Crystal record: AuFeClBr3 (P1)

AuFeClBr3 was modelled from AgFeClBr3 (P1) by replacing Ag by Au.

How was it computed?
PBEsol: plane-wave DFT (VASP), gave the structure
HSE06: hybrid DFT (VASP), at the PBEsol geometry

Computing times, on virtual CPUs of a shared AMD EPYC server
Method | k-points | One run
PBEsol (VASP) | 4×4×3 | 3.7 min on 8 CPUs
r2SCAN (VASP) | 4×4×3 | 8.2 min on 8 CPUs
revM11 (VASP) | 2×2×2 | 16 min on 16 CPUs
HSE06 (VASP) | 2×2×2 | 6.9 min on 16 CPUs
One run is the wall time to compute the 12-atom cell from scratch, at fixed geometry with those k-points, plus any analysis of its bands, orbitals and charges, which differs between methods.

An atom moved by 0.9 Å as the cell relaxed, so its bonds may not be those that it was built with. The formation energy's elemental references include the Br2 molecule. Bulk AuFeClBr3 was computed with one antiparallel order, which can lower its symmetry. At its relaxed geometry under PBEsol, the parallel order ends about 25 meV per magnetic atom higher, and no other order was tried.

Where are the atoms?
data_AuFeClBr3
_symmetry_space_group_name_H-M 'P1'
_symmetry_Int_Tables_number 1
_cell_length_a 5.804
_cell_length_b 5.828
_cell_length_c 6.552
_cell_angle_alpha 114.17
_cell_angle_beta 113.42
_cell_angle_gamma 94.06
loop_
_atom_site_label
_atom_site_fract_x
_atom_site_fract_y
_atom_site_fract_z
Cl1 0.3488 0.4387 0.2783
Fe1 0.2536 0.7562 0.5172
Br1 0.6045 0.1561 0.7877
Br2 0.9101 0.8635 0.2797
Br3 0.1895 0.6099 0.7891
Au1 0.914 0.8994 0.8257

What is known of its stability?
At 0 K, the machine-learned potential MACE-MPA-0 finds no imaginary vibration in a supercell of 48 atoms.

What does the calculation predict?
Method | Band gap (eV) | Formation energy (eV/atom) | Volume per atom (Å³)
PBEsol | 0.56 | −0.436 | 29.69
HSE06 | 1.95 | n/a | n/a

In PBEsol the gap is nearly direct; the valence edge is mainly Br p and Au d; the conduction edge is mainly Fe d. revM11 typically makes a semiconductor's gap 4.3 eV too wide. The hybrid revM11 in the program VASP disagrees on the band gap, giving 7.06 eV. The machine-learned potential MACE-MPA-0 disagrees on the volume per atom, giving 41.00 Å³. PBEsol+DMFT in the program w2dynamics has no result, as it moved more charge than its fixed density allows.